Relaxed structures: Sc4PdGa3

One point defect at a time was put into Sc4PdGa3: Sc vacancy (next to 3 Ga and 4 Pd); Sc-on-Ga antisite (site 2 of 3); Pd vacancy. The perfect cell has 32 atoms. Its lattice was held, and the atoms relaxed.

Sc4PdGa3 (Pmm2), relaxed in r2SCAN:
{"group": "Pmm2", "cell": {"a": 3.527, "b": 4.189, "c": 10.466}, "sites": [["Ga", "1b", 0, 0.5, 0.5731], ["Ga", "1c", 0.5, 0, 0.2323], ["Ga", "1d", 0.5, 0.5, 0.078], ["Pd", "1a", 0, 0, 0.7356], ["Sc", "1a", 0, 0, 0.001], ["Sc", "1b", 0, 0.5, 0.3063], ["Sc", "1c", 0.5, 0, 0.5179], ["Sc", "1d", 0.5, 0.5, 0.7984]]}

A neutral Sc vacancy (next to 3 Ga and 4 Pd) in Sc4PdGa3 (Pmm2), 32-atom cell, relaxed in r2SCAN:
{"group": "Fmm2", "cell": {"a": 8.379, "b": 14.107, "c": 20.931}, "sites": [["Ga", "4a", 0, 0, 0.0819], ["Ga", "4a", 0, 0, 0.5879], ["Ga", "8b", 0.25, 0.25, 0.0097], ["Ga", "8c", 0, 0.1186, 0.8391], ["Ga", "8c", 0, 0.1286, 0.3342], ["Ga", "8c", 0, 0.246, 0.5862], ["Ga", "8d", 0.2495, 0, 0.5085], ["Pd", "16e", 0.2484, 0.1282, 0.7583], ["Sc", "4a", 0, 0, 0.7257], ["Sc", "8b", 0.25, 0.25, 0.3669], ["Sc", "8c", 0, 0.1237, 0.4704], ["Sc", "8c", 0, 0.1275, 0.9708], ["Sc", "8c", 0, 0.2443, 0.7257], ["Sc", "8d", 0.2431, 0, 0.3657], ["Sc", "16e", 0.2419, 0.1236, 0.1266]]}

A neutral Sc-on-Ga antisite (site 2 of 3) in Sc4PdGa3 (Pmm2), 32-atom cell, relaxed in r2SCAN:
{"group": "Fmm2", "cell": {"a": 8.379, "b": 14.107, "c": 20.931}, "sites": [["Ga", "4a", 0, 0, 0.2641], ["Ga", "8b", 0.25, 0.25, 0.337], ["Ga", "8c", 0, 0.226, 0.7594], ["Ga", "8d", 0.2492, 0, 0.3354], ["Ga", "16e", 0.2451, 0.1266, 0.0883], ["Pd", "8c", 0, 0.1242, 0.0065], ["Pd", "8c", 0, 0.131, 0.5075], ["Sc", "4a", 0, 0, 0.1158], ["Sc", "4a", 0, 0, 0.6043], ["Sc", "4a", 0, 0, 0.7508], ["Sc", "8b", 0.25, 0.25, 0.475], ["Sc", "8c", 0, 0.1227, 0.8765], ["Sc", "8c", 0, 0.1253, 0.3749], ["Sc", "8c", 0, 0.2447, 0.6204], ["Sc", "8d", 0.2444, 0, 0.4761], ["Sc", "16e", 0.2183, 0.1313, 0.2222]]}

A neutral Pd vacancy in Sc4PdGa3 (Pmm2), 32-atom cell, relaxed in r2SCAN:
{"group": "Fmm2", "cell": {"a": 8.379, "b": 14.107, "c": 20.931}, "sites": [["Ga", "8b", 0.25, 0.25, 0.214], ["Ga", "8c", 0, 0.124, 0.884], ["Ga", "8c", 0, 0.1254, 0.3837], ["Ga", "8d", 0.2496, 0, 0.7121], ["Ga", "16e", 0.2497, 0.1235, 0.4617], ["Pd", "4a", 0, 0, 0.1321], ["Pd", "8c", 0, 0.2463, 0.1321], ["Sc", "4a", 0, 0, 0.0015], ["Sc", "4a", 0, 0, 0.496], ["Sc", "8b", 0.25, 0.25, 0.3477], ["Sc", "8c", 0, 0.1238, 0.7398], ["Sc", "8c", 0, 0.1241, 0.2416], ["Sc", "8c", 0, 0.25, 0.4995], ["Sc", "8d", 0.25, 0, 0.8456], ["Sc", "16e", 0.2491, 0.1276, 0.6014]]}
